Relaxed structures: PdNiGe

One point defect at a time was put into PdNiGe: Ge-on-Ni antisite; Ge-on-Pd antisite; N interstitial. The perfect cell has 24 atoms. Its lattice was held, and the atoms relaxed.

A neutral Ge-on-Ni antisite in PdNiGe (P4/nmm), 24-atom cell, relaxed in r2SCAN (doubtful: the result may have an error that comes from the set-up or the analysis):
{"group": "I-4m2", "cell": {"a": 7.221, "c": 12.421}, "sites": [["Ge", "2a", 0, 0, 0], ["Ge", "8i", 0, 0.2612, 0.618], ["Ge", "8i", 0, 0.277, 0.1381], ["Ni", "2b", 0, 0, 0.5], ["Ni", "4f", 0, 0.5, 0.0052], ["Ni", "8g", 0.2359, 0.2359, 0], ["Pd", "8i", 0, 0.2222, 0.3278], ["Pd", "8i", 0, 0.246, 0.8184]]}

A neutral Ge-on-Ni antisite in PdNiGe (P4/nmm), 24-atom cell, relaxed in PBEsol (doubtful: the result may have an error that comes from the set-up or the analysis):
{"group": "I-4m2", "cell": {"a": 7.167, "c": 12.406}, "sites": [["Ge", "2a", 0, 0, 0], ["Ge", "8i", 0, 0.2639, 0.6184], ["Ge", "8i", 0, 0.2785, 0.1405], ["Ni", "2b", 0, 0, 0.5], ["Ni", "4f", 0, 0.5, 0.0069], ["Ni", "8g", 0.2352, 0.2352, 0], ["Pd", "8i", 0, 0.2192, 0.3292], ["Pd", "8i", 0, 0.2439, 0.8185]]}

A neutral Ge-on-Ni antisite in PdNiGe (P4/nmm), 24-atom cell, relaxed in r2SCAN+rVV10 (doubtful: the result may have an error that comes from the set-up or the analysis):
{"group": "I-4m2", "cell": {"a": 7.19, "c": 12.391}, "sites": [["Ge", "2a", 0, 0, 0], ["Ge", "8i", 0, 0.2617, 0.618], ["Ge", "8i", 0, 0.2769, 0.1385], ["Ni", "2b", 0, 0, 0.5], ["Ni", "4f", 0, 0.5, 0.0056], ["Ni", "8g", 0.2358, 0.2358, 0], ["Pd", "8i", 0, 0.2219, 0.3281], ["Pd", "8i", 0, 0.2456, 0.8183]]}

A neutral Ge-on-Pd antisite in PdNiGe (P4/nmm), 24-atom cell, relaxed in r2SCAN (doubtful: the result may have an error that comes from the set-up or the analysis):
{"group": "I4mm", "cell": {"a": 7.221, "c": 12.421}, "sites": [["Ge", "2a", 0, 0, 0.1455], ["Ge", "2a", 0, 0, 0.3559], ["Ge", "2a", 0, 0, 0.8904], ["Ge", "4b", 0, 0.5, 0.3785], ["Ge", "8c", 0.2357, 0.2357, 0.6236], ["Ni", "8d", 0, 0.2435, 0.4906], ["Ni", "8d", 0, 0.2563, 0.0108], ["Pd", "2a", 0, 0, 0.6858], ["Pd", "4b", 0, 0.5, 0.1834], ["Pd", "8c", 0.2375, 0.2375, 0.8246]]}

A neutral Ge-on-Pd antisite in PdNiGe (P4/nmm), 24-atom cell, relaxed in PBEsol (doubtful: the result may have an error that comes from the set-up or the analysis):
{"group": "I4mm", "cell": {"a": 7.167, "c": 12.406}, "sites": [["Ge", "2a", 0, 0, 0.1469], ["Ge", "2a", 0, 0, 0.3561], ["Ge", "2a", 0, 0, 0.8901], ["Ge", "4b", 0, 0.5, 0.3773], ["Ge", "8c", 0.2357, 0.2357, 0.6244], ["Ni", "8d", 0, 0.2437, 0.4908], ["Ni", "8d", 0, 0.2569, 0.0103], ["Pd", "2a", 0, 0, 0.6867], ["Pd", "4b", 0, 0.5, 0.1829], ["Pd", "8c", 0.2381, 0.2381, 0.8245]]}

A neutral Ge-on-Pd antisite in PdNiGe (P4/nmm), 24-atom cell, relaxed in r2SCAN+rVV10 (doubtful: the result may have an error that comes from the set-up or the analysis):
{"group": "I4mm", "cell": {"a": 7.19, "c": 12.391}, "sites": [["Ge", "2a", 0, 0, 0.1456], ["Ge", "2a", 0, 0, 0.3553], ["Ge", "2a", 0, 0, 0.8904], ["Ge", "4b", 0, 0.5, 0.3783], ["Ge", "8c", 0.2358, 0.2358, 0.6239], ["Ni", "8d", 0, 0.2433, 0.4906], ["Ni", "8d", 0, 0.2565, 0.0106], ["Pd", "2a", 0, 0, 0.6862], ["Pd", "4b", 0, 0.5, 0.1834], ["Pd", "8c", 0.2377, 0.2377, 0.8247]]}

A neutral N interstitial in PdNiGe (P4/nmm), 24-atom cell, relaxed in r2SCAN:
25
Lattice="0 7.2212 0 -7.2212 0 0 3.6106 -3.6106 6.2103" pbc="T T T"
Ni -5.466 5.416 0.008
N -0.061 1.806 0.511
Ge -3.431 5.416 1.349
Ge -3.516 1.806 1.499
Ge -0.002 5.415 1.503
Pd -5.193 -0.225 2.182
Pd -1.788 -0.023 2.186
Ge 0.706 1.804 2.16
Pd -1.789 3.634 2.187
Pd -5.193 3.833 2.182
Pd -3.496 -1.806 3.862
Pd 0.03 -1.806 3.95
Pd -3.477 1.806 3.948
Pd -0.201 1.807 4.255
Ge -1.787 -0.033 4.648
Ge 1.824 0.029 4.581
Ge -1.788 3.644 4.649
Ge 1.824 3.581 4.582
Ni -3.599 -3.57 6.14
Ni 0.058 -3.551 6.15
Ni 1.852 -1.805 6.075
Ni 0.058 -0.059 6.149
Ni -3.6 -0.041 6.138
Ni 1.919 1.805 6.075
Ni -1.793 -1.805 6.188

A neutral N interstitial in PdNiGe (P4/nmm), 24-atom cell, relaxed in PBEsol:
25
Lattice="0 7.1674 0 -7.1674 0 0 3.5837 -3.5837 6.203" pbc="T T T"
Ni -5.433 5.375 0.008
N -0.066 1.793 0.534
Ge -3.381 5.375 1.35
Ge -3.492 1.792 1.505
Ge -0.013 5.375 1.511
Pd -5.14 -0.239 2.163
Pd -1.768 -0.005 2.187
Ge 0.714 1.79 2.186
Pd -1.769 3.589 2.187
Pd -5.139 3.82 2.163
Pd -3.476 -1.792 3.86
Pd 0.03 -1.793 3.942
Pd -3.447 1.793 3.943
Pd -0.223 1.793 4.257
Ge 1.81 0.029 4.548
Ge 1.81 3.554 4.549
Ge -1.783 -0.045 4.639
Ge -1.784 3.629 4.64
Ni 1.907 1.792 6.044
Ni -3.579 -3.542 6.148
Ni 0.061 -3.523 6.135
Ni 1.839 -1.792 6.069
Ni 0.061 -0.06 6.133
Ni -3.58 -0.041 6.145
Ni -1.786 -1.791 6.198

A neutral N interstitial in PdNiGe (P4/nmm), 24-atom cell, relaxed in r2SCAN+rVV10:
25
Lattice="0 7.1896 0 -7.1896 0 0 3.5948 -3.5948 6.1953" pbc="T T T"
Ni -5.441 5.392 0.008
N -0.066 1.798 0.511
Ge -3.406 5.392 1.351
Ge -3.503 1.797 1.498
Ge -0.003 5.392 1.501
Pd -5.169 -0.226 2.173
Pd -1.772 -0.012 2.183
Ge 0.702 1.797 2.157
Pd -1.772 3.606 2.183
Pd -5.169 3.821 2.173
Pd -3.483 -1.797 3.854
Pd 0.029 -1.798 3.94
Pd -3.462 1.797 3.939
Pd -0.202 1.798 4.245
Ge -1.781 -0.035 4.637
Ge 1.814 0.031 4.564
Ge -1.782 3.63 4.637
Ge 1.814 3.564 4.564
Ni 0.058 -3.537 6.136
Ni 1.838 -1.797 6.055
Ni 0.058 -0.057 6.136
Ni -3.586 -0.038 6.125
Ni 1.91 1.797 6.057
Ni -3.586 3.633 6.125
Ni -1.785 -1.797 6.177
